Relaxed structures: In4SbSe3

One point defect at a time was put into In4SbSe3: Se vacancy (site 1 of 2); Sb-on-Se antisite (site 2 of 2); In vacancy (next to 2 Sb and 4 Se). The perfect cell has 32 atoms. Its lattice was held, and the atoms relaxed.

A neutral Se vacancy (site 1 of 2) in In4SbSe3 (I4/mmm), 32-atom cell, relaxed in r2SCAN:
{"group": "I4/mmm", "cell": {"a": 8.393, "c": 23.453}, "sites": [["In", "4e", 0, 0, 0.1009], ["In", "4e", 0, 0, 0.3673], ["In", "8f", 0.25, 0.25, 0.25], ["In", "8g", 0, 0.5, 0.1272], ["In", "8h", 0.245, 0.245, 0.5], ["Sb", "4c", 0, 0.5, 0], ["Sb", "4e", 0, 0, 0.2409], ["Se", "2b", 0, 0, 0.5], ["Se", "4d", 0, 0.5, 0.25], ["Se", "16m", 0.2385, 0.2385, 0.373]]}

A neutral Se vacancy (site 1 of 2) in In4SbSe3 (I4/mmm), 32-atom cell, relaxed in PBEsol:
{"group": "I4/mmm", "cell": {"a": 8.319, "c": 23.242}, "sites": [["In", "4e", 0, 0, 0.0968], ["In", "4e", 0, 0, 0.3689], ["In", "8f", 0.25, 0.25, 0.25], ["In", "8g", 0, 0.5, 0.1274], ["In", "8h", 0.2476, 0.2476, 0.5], ["Sb", "4c", 0, 0.5, 0], ["Sb", "4e", 0, 0, 0.241], ["Se", "2b", 0, 0, 0.5], ["Se", "4d", 0, 0.5, 0.25], ["Se", "16m", 0.2414, 0.2414, 0.3735]]}

A neutral Sb-on-Se antisite (site 2 of 2) in In4SbSe3 (I4/mmm), 32-atom cell, relaxed in r2SCAN:
{"group": "I-42m", "cell": {"a": 8.393, "c": 23.453}, "sites": [["In", "4e", 0, 0, 0.127], ["In", "4e", 0, 0, 0.3734], ["In", "8h", 0, 0.5, 0.1249], ["In", "8i", 0.2485, 0.2485, 0.0029], ["In", "8i", 0.2494, 0.2494, 0.7482], ["Sb", "2b", 0, 0, 0.5], ["Sb", "8i", 0.2472, 0.2472, 0.8746], ["Se", "2a", 0, 0, 0], ["Se", "4c", 0, 0.5, 0], ["Se", "4d", 0, 0.5, 0.25], ["Se", "4e", 0, 0, 0.2526], ["Se", "8i", 0.2485, 0.2485, 0.1272]]}

A neutral Sb-on-Se antisite (site 2 of 2) in In4SbSe3 (I4/mmm), 32-atom cell, relaxed in PBEsol:
{"group": "I-42m", "cell": {"a": 8.319, "c": 23.242}, "sites": [["In", "4e", 0, 0, 0.1269], ["In", "4e", 0, 0, 0.3731], ["In", "8h", 0, 0.5, 0.1249], ["In", "8i", 0.248, 0.248, 0.0034], ["In", "8i", 0.2497, 0.2497, 0.7482], ["Sb", "2b", 0, 0, 0.5], ["Sb", "8i", 0.2478, 0.2478, 0.875], ["Se", "2a", 0, 0, 0], ["Se", "4c", 0, 0.5, 0], ["Se", "4d", 0, 0.5, 0.25], ["Se", "4e", 0, 0, 0.2522], ["Se", "8i", 0.2485, 0.2485, 0.127]]}

A neutral In vacancy (next to 2 Sb and 4 Se) in In4SbSe3 (I4/mmm), 32-atom cell, relaxed in r2SCAN:
{"group": "Fmmm", "cell": {"a": 11.869, "b": 11.869, "c": 23.453}, "sites": [["In", "4a", 0, 0, 0], ["In", "8e", 0.25, 0.25, 0], ["In", "8f", 0.25, 0.25, 0.25], ["In", "8i", 0, 0, 0.2531], ["In", "16m", 0, 0.2479, 0.3792], ["In", "16n", 0.2483, 0, 0.3736], ["Sb", "8c", 0, 0.25, 0.25], ["Sb", "8g", 0.2396, 0, 0], ["Se", "8d", 0.25, 0, 0.25], ["Se", "8h", 0, 0.2488, 0], ["Se", "8i", 0, 0, 0.1263], ["Se", "8i", 0, 0, 0.3729], ["Se", "16j", 0.25, 0.25, 0.1239]]}

A neutral In vacancy (next to 2 Sb and 4 Se) in In4SbSe3 (I4/mmm), 32-atom cell, relaxed in PBEsol:
{"group": "Fmmm", "cell": {"a": 11.764, "b": 11.764, "c": 23.242}, "sites": [["In", "4a", 0, 0, 0], ["In", "8e", 0.25, 0.25, 0], ["In", "8f", 0.25, 0.25, 0.25], ["In", "8i", 0, 0, 0.2532], ["In", "16m", 0, 0.2483, 0.3793], ["In", "16n", 0.2485, 0, 0.3732], ["Sb", "8c", 0, 0.25, 0.25], ["Sb", "8g", 0.2414, 0, 0], ["Se", "8d", 0.25, 0, 0.25], ["Se", "8h", 0, 0.2493, 0], ["Se", "8i", 0, 0, 0.1263], ["Se", "8i", 0, 0, 0.3734], ["Se", "16j", 0.25, 0.25, 0.1241]]}
